Relaxed structures: Pd12AuBi3

In Pd12AuBi3, one Pd atom in 24 (site 2 of 5) was replaced by Cu or Zn. All runs used one cell of 32 atoms, in which the atoms and the lattice relaxed.

Pd12AuBi3 (P4/mmm), relaxed in r2SCAN (our DFT code):
{"group": "P4/mmm", "cell": {"a": 4.064, "c": 16.274}, "sites": [["Au", "1c", 0.5, 0.5, 0], ["Bi", "1d", 0.5, 0.5, 0.5], ["Bi", "2h", 0.5, 0.5, 0.2373], ["Pd", "1a", 0, 0, 0], ["Pd", "1b", 0, 0, 0.5], ["Pd", "2g", 0, 0, 0.2527], ["Pd", "4i", 0, 0.5, 0.1202], ["Pd", "4i", 0, 0.5, 0.3744]]}

Pd12AuBi3 (P4/mmm), relaxed in PBEsol (our DFT code):
{"group": "P4/mmm", "cell": {"a": 4.03, "c": 16.133}, "sites": [["Au", "1c", 0.5, 0.5, 0], ["Bi", "1d", 0.5, 0.5, 0.5], ["Bi", "2h", 0.5, 0.5, 0.2381], ["Pd", "1a", 0, 0, 0], ["Pd", "1b", 0, 0, 0.5], ["Pd", "2g", 0, 0, 0.2521], ["Pd", "4i", 0, 0.5, 0.1199], ["Pd", "4i", 0, 0.5, 0.3741]]}

Pd12AuBi3 (P4/mmm), relaxed in BEEF-vdW (VASP):
{"group": "P4/mmm", "cell": {"a": 4.142, "c": 16.568}, "sites": [["Au", "1c", 0.5, 0.5, 0], ["Bi", "1d", 0.5, 0.5, 0.5], ["Bi", "2h", 0.5, 0.5, 0.2378], ["Pd", "1a", 0, 0, 0], ["Pd", "1b", 0, 0, 0.5], ["Pd", "2g", 0, 0, 0.2521], ["Pd", "4i", 0, 0.5, 0.1203], ["Pd", "4i", 0, 0.5, 0.3741]]}

Cu substituting for Pd (site 2 of 5) in Pd12AuBi3 (P4/mmm), 1 in 24, relaxed in r2SCAN (our DFT code):
{"group": "I4/mmm", "cell": {"a": 5.769, "c": 32.211}, "sites": [["Au", "4d", 0, 0.5, 0.25], ["Bi", "4c", 0, 0.5, 0], ["Bi", "8g", 0, 0.5, 0.1311], ["Cu", "2a", 0, 0, 0], ["Pd", "2b", 0, 0, 0.5], ["Pd", "4e", 0, 0, 0.1231], ["Pd", "4e", 0, 0, 0.25], ["Pd", "4e", 0, 0, 0.3774], ["Pd", "16m", 0.2471, 0.2471, 0.0613], ["Pd", "16m", 0.25, 0.25, 0.3103]]}

Cu substituting for Pd (site 2 of 5) in Pd12AuBi3 (P4/mmm), 1 in 24, relaxed in PBEsol (our DFT code):
{"group": "I4/mmm", "cell": {"a": 5.714, "c": 31.985}, "sites": [["Au", "4d", 0, 0.5, 0.25], ["Bi", "4c", 0, 0.5, 0], ["Bi", "8g", 0, 0.5, 0.1307], ["Cu", "2a", 0, 0, 0], ["Pd", "2b", 0, 0, 0.5], ["Pd", "4e", 0, 0, 0.1234], ["Pd", "4e", 0, 0, 0.25], ["Pd", "4e", 0, 0, 0.3769], ["Pd", "16m", 0.2476, 0.2476, 0.0616], ["Pd", "16m", 0.25, 0.25, 0.1898]]}

Cu substituting for Pd (site 2 of 5) in Pd12AuBi3 (P4/mmm), 1 in 24, relaxed in BEEF-vdW (VASP):
{"group": "I4/mmm", "cell": {"a": 5.878, "c": 32.808}, "sites": [["Au", "4d", 0, 0.5, 0.25], ["Bi", "4c", 0, 0.5, 0], ["Bi", "8g", 0, 0.5, 0.1308], ["Cu", "2a", 0, 0, 0], ["Pd", "2b", 0, 0, 0.5], ["Pd", "4e", 0, 0, 0.1236], ["Pd", "4e", 0, 0, 0.25], ["Pd", "4e", 0, 0, 0.3769], ["Pd", "16m", 0.2474, 0.2474, 0.0615], ["Pd", "16m", 0.25, 0.25, 0.3103]]}

Zn substituting for Pd (site 2 of 5) in Pd12AuBi3 (P4/mmm), 1 in 24, relaxed in r2SCAN (our DFT code):
{"group": "I4/mmm", "cell": {"a": 5.82, "c": 31.814}, "sites": [["Au", "4d", 0, 0.5, 0.25], ["Bi", "4c", 0, 0.5, 0], ["Bi", "8g", 0, 0.5, 0.1311], ["Pd", "2b", 0, 0, 0.5], ["Pd", "4e", 0, 0, 0.1238], ["Pd", "4e", 0, 0, 0.25], ["Pd", "4e", 0, 0, 0.377], ["Pd", "16m", 0.2464, 0.2464, 0.0615], ["Pd", "16m", 0.2499, 0.2499, 0.3102], ["Zn", "2a", 0, 0, 0]]}

Zn substituting for Pd (site 2 of 5) in Pd12AuBi3 (P4/mmm), 1 in 24, relaxed in PBEsol (our DFT code):
{"group": "I4/mmm", "cell": {"a": 5.763, "c": 31.609}, "sites": [["Au", "4d", 0, 0.5, 0.25], ["Bi", "4c", 0, 0.5, 0], ["Bi", "8g", 0, 0.5, 0.1307], ["Pd", "2b", 0, 0, 0.5], ["Pd", "4e", 0, 0, 0.124], ["Pd", "4e", 0, 0, 0.25], ["Pd", "4e", 0, 0, 0.3765], ["Pd", "16m", 0.2473, 0.2473, 0.0619], ["Pd", "16m", 0.2499, 0.2499, 0.1899], ["Zn", "2a", 0, 0, 0]]}

Zn substituting for Pd (site 2 of 5) in Pd12AuBi3 (P4/mmm), 1 in 24, relaxed in BEEF-vdW (VASP):
{"group": "I4/mmm", "cell": {"a": 5.934, "c": 32.387}, "sites": [["Au", "4d", 0, 0.5, 0.25], ["Bi", "4c", 0, 0.5, 0], ["Bi", "8g", 0, 0.5, 0.1308], ["Pd", "2b", 0, 0, 0.5], ["Pd", "4e", 0, 0, 0.1242], ["Pd", "4e", 0, 0, 0.25], ["Pd", "4e", 0, 0, 0.3766], ["Pd", "16m", 0.2467, 0.2467, 0.0618], ["Pd", "16m", 0.2498, 0.2498, 0.3102], ["Zn", "2a", 0, 0, 0]]}
